Magnetic moments of SrEr2NiO5 (P4/mbm)

The starting structure is that of BaTb2PdO5 (P4/mbm), with Tb replaced by Er, Pd replaced by Ni, and Ba replaced by Sr.

VASP relaxed the atoms and the lattice in PBE+U, with PBE PAW potentials (O, Ni_pv, Sr_sv, Er_3), a 520 eV cutoff, Gaussian smearing of 0.05 eV, U = 6.2 eV on Ni d and 4×4×4 k-points along the computed cell's own vectors. r2SCAN was run once at that geometry, with no U, from the same starting spins. The spins are collinear and spin–orbit coupling is left out, so no moment has an orbital part. An atom's moment is the part within a sphere round it, so the atoms' moments needn't add up to the cell's. In a test, such moments on V to Ni lay typically 0.2 to 0.4 μB from measured ordered moments. In a test, a search of spin orders like the one below ended with antiparallel spins for three in four known antiferromagnets, and with parallel ones for seven in eight ferromagnets.

Computing times, on virtual CPUs of a shared server
Method | k-points | Work | Runs | Total CPU time
PBE+U (VASP) | 4×4×4 | 1 cell of 18 atoms, relaxed | 4 | 91 min
r2SCAN (VASP) | 4×4×4 | 1 cell of 18 atoms, fixed geometry | 1 | 34 min
A total includes any relaxation, mostly from another method's geometry, and further runs for band edges, spin states, other properties or references, whose cells and meshes can differ.

The 4f electrons of Er are frozen in the core, as in Er³⁺, so no computed moment includes theirs. By Hund's rules the free ion has 9 μB, from spin and orbit together, and a crystal's field can lower that. The PBE+U formation energy is against the pure elements, each relaxed by the same method but with no U on Ni. It includes the fitted corrections of Wang et al. (2021) that the Materials Project uses: −0.687 eV for each O and −2.541 eV for each Ni. In a test on known compounds, such values lay typically 0.05 eV per atom from measured enthalpies, and over 0.18 in one case of ten. It doesn't show whether the crystal is stable against other compounds.

Net spin moment of the 18-atom cell, without the 4f electrons of Er: PBE+U gives 4.00 μB, r2SCAN gives 0.01 μB
Formation energy: PBE+U gives −3.056 eV/atom
Volume: PBE+U gives 12.98 Å³ per atom

In PBE+U the state given has parallel spins, and a gap at the computed k-points. Its spins started with sizes of 3 μB on Ni. The crystal was first relaxed from a start with parallel spins, and one other pattern of signs was then tried at that geometry. The first state is the one given. The other had antiparallel spins that cancel, and lay within 1 meV per atom of Ni of it, above or below. So small a difference leaves the true order open. The relaxation kept the symmetry of the atoms and their starting spins. Any distortions of under 0.02 Å were then averaged out. r2SCAN reached another spin state than PBE+U did.

The crystal is tetragonal, P4/mbm (No. 127), with a = 6.405 Å, c = 5.695 Å. These and the sites are of the conventional cell, and the computed one has 18 atoms.

Element | Site | Position | Spin moment in PBE+U, without the 4f electrons of Er (μB) | Spin moment in r2SCAN, without the 4f electrons of Er (μB)
O | 2b | 0, 0, 1/2 | 0.00 | 0.00
O | 8k | 0.3557, 0.1443, 0.2467 | 0.07 | 0.00
Ni | 2d | 0, 1/2, 0 | 1.67 | 0.00
Sr | 2a | 0, 0, 0 | 0.00 | 0.00
Er | 4h | 0.1738, 0.3262, 1/2 | 0.04 | 0.00